Hexagonal CaZrIr6Si4 from first principles

CaZrIr6Si4 was derived from CaZrRh6Si4 (P6/mmm; itself made from YRu3Si2 by substitution) by replacing Rh by Ir.

GPAW relaxed the cell in PBE, with GPAW's PBE PAW data sets, plane waves to 600 eV, Gaussian smearing of 0.1 eV. A copy was also relaxed with the machine-learned potential MACE-MPA-0.

Computing times, on virtual CPUs of a shared server
Method | k-points | One run
PBE (GPAW) | 7×7×4 | 2.2 min on 4 CPUs
MACE-MPA-0 | n/a | under 1 s on 1 CPU
One run is the wall time to compute the 12-atom cell from scratch, at fixed geometry with those k-points, plus any analysis of its bands, orbitals and charges, which differs between methods.

A machine-learned potential finds that this structure, once disturbed, distorts and gains at least 72 meV per atom. The density of states is a broadened average over interpolated bands, and can be 20% or more from the value at the Fermi level itself.

data_CaZrIr6Si4
_symmetry_space_group_name_H-M 'P6/mmm'
_symmetry_Int_Tables_number 191
_cell_length_a 5.501
_cell_length_b 5.501
_cell_length_c 7.416
_cell_angle_alpha 90
_cell_angle_beta 90
_cell_angle_gamma 120
loop_
_atom_site_label
_atom_site_fract_x
_atom_site_fract_y
_atom_site_fract_z
Si1 0.3333 0.6667 0
Si2 0.3333 0.6667 0.5
Ca1 0 0 0.5
Zr1 0 0 0
Ir1 0 0.5 0.2456

Formation energy (eV/atom): PBE gives −0.708, MACE-MPA-0 gives −0.719
Volume per atom (Å³): PBE gives 16.20, MACE-MPA-0 gives 16.09
Density of states within 0.4 eV of E_F (states/eV per atom): PBE gives 0.36

It has no band gap in PBE, and the states at the Fermi level are mainly Ir d.

At 0 K, MACE-MPA-0 finds it unstable, with imaginary vibration at the zone centre (down to 107i cm⁻¹).